Relaxed structures: W2Mo

One point defect at a time was put into W2Mo: Mo vacancy; W vacancy (next to 4 Mo and 4 W). The perfect cell has 24 atoms. Its lattice was held, and the atoms relaxed.

W2Mo (Cmmm), relaxed in r2SCAN:
{"group": "Cmmm", "cell": {"a": 4.474, "b": 13.414, "c": 3.162}, "sites": [["Mo", "4i", 0, 0.3333, 0], ["W", "2a", 0, 0, 0], ["W", "2c", 0, 0.5, 0.5], ["W", "4j", 0, 0.1669, 0.5]]}

W2Mo (Cmmm), relaxed in PBEsol:
{"group": "Cmmm", "cell": {"a": 4.449, "b": 13.346, "c": 3.145}, "sites": [["Mo", "4i", 0, 0.1668, 0], ["W", "2b", 0, 0.5, 0], ["W", "2d", 0, 0, 0.5], ["W", "4j", 0, 0.333, 0.5]]}

A neutral Mo vacancy in W2Mo (Cmmm), 24-atom cell, relaxed in r2SCAN:
23
Lattice="-4.4093 -6.3236 -0.7566 4.4093 -6.3236 0.7566 -3.339 -3.1618 6.232" pbc="T T T"
Mo -3.496 -6.324 0.532
W -1.291 -11.05 0.886
W -1.283 -7.921 0.887
W -1.292 -4.739 0.914
W -1.291 -1.584 0.914
Mo 0.901 -9.48 1.282
Mo 0.914 -6.324 1.287
Mo 0.928 -3.167 1.287
W -3.874 -7.901 2.732
W -3.872 -4.746 2.733
W -3.876 -11.083 2.76
W -1.686 -12.642 3.122
W -1.67 -9.485 3.118
W -1.656 -6.329 3.128
W -1.67 -3.162 3.121
W 0.529 -7.888 3.516
Mo -4.253 -9.492 4.94
Mo -4.252 -6.324 4.94
W -2.069 -14.213 5.319
W -2.068 -11.076 5.318
W -2.028 -7.895 5.325
W -2.027 -4.757 5.326
Mo 0.158 -9.479 5.697

A neutral Mo vacancy in W2Mo (Cmmm), 24-atom cell, relaxed in PBEsol:
23
Lattice="-4.3851 -6.2908 -0.7525 4.3851 -6.2908 0.7525 -3.3211 -3.1454 6.2006" pbc="T T T"
Mo -3.475 -6.291 0.523
W -1.283 -10.994 0.88
W -1.277 -7.879 0.881
W -1.286 -4.714 0.908
W -1.283 -1.577 0.909
Mo 0.897 -9.43 1.278
Mo 0.909 -6.291 1.28
Mo 0.92 -3.152 1.282
W -3.856 -11.024 2.746
W -3.854 -7.859 2.719
W -3.85 -4.723 2.719
W -1.676 -12.575 3.104
W -1.661 -9.436 3.102
W -1.648 -6.297 3.109
W -1.662 -3.145 3.11
W 0.527 -7.848 3.498
Mo -4.229 -9.439 4.917
Mo -4.229 -6.291 4.917
W -2.059 -14.139 5.293
W -2.058 -11.019 5.293
W -2.017 -7.853 5.3
W -2.016 -4.734 5.3
Mo 0.156 -9.433 5.669

A neutral W vacancy (next to 4 Mo and 4 W) in W2Mo (Cmmm), 24-atom cell, relaxed in r2SCAN:
{"group": "C2/m", "cell": {"a": 7.746, "b": 13.414, "c": 7.746, "beta": 109.44}, "sites": [["Mo", "8j", 0.1243, 0.335, 0.8762], ["Mo", "8j", 0.1247, 0.167, 0.3756], ["W", "2c", 0, 0, 0.5], ["W", "4g", 0, 0.1665, 0], ["W", "4h", 0, 0.3339, 0.5], ["W", "4i", 0.1242, 0.5, 0.3721], ["W", "4i", 0.1278, 0, 0.8764], ["W", "4i", 0.2499, 0, 0.2501], ["W", "8j", 0.249, 0.3332, 0.2477]]}

A neutral W vacancy (next to 4 Mo and 4 W) in W2Mo (Cmmm), 24-atom cell, relaxed in PBEsol:
{"group": "C2/m", "cell": {"a": 7.705, "b": 13.346, "c": 7.705, "beta": 109.46}, "sites": [["Mo", "8j", 0.1243, 0.1651, 0.8759], ["Mo", "8j", 0.1247, 0.3329, 0.3758], ["W", "2d", 0, 0.5, 0.5], ["W", "4g", 0, 0.3333, 0], ["W", "4h", 0, 0.1659, 0.5], ["W", "4i", 0.1241, 0, 0.3717], ["W", "4i", 0.128, 0.5, 0.8765], ["W", "4i", 0.2497, 0.5, 0.2503], ["W", "8j", 0.249, 0.167, 0.2476]]}
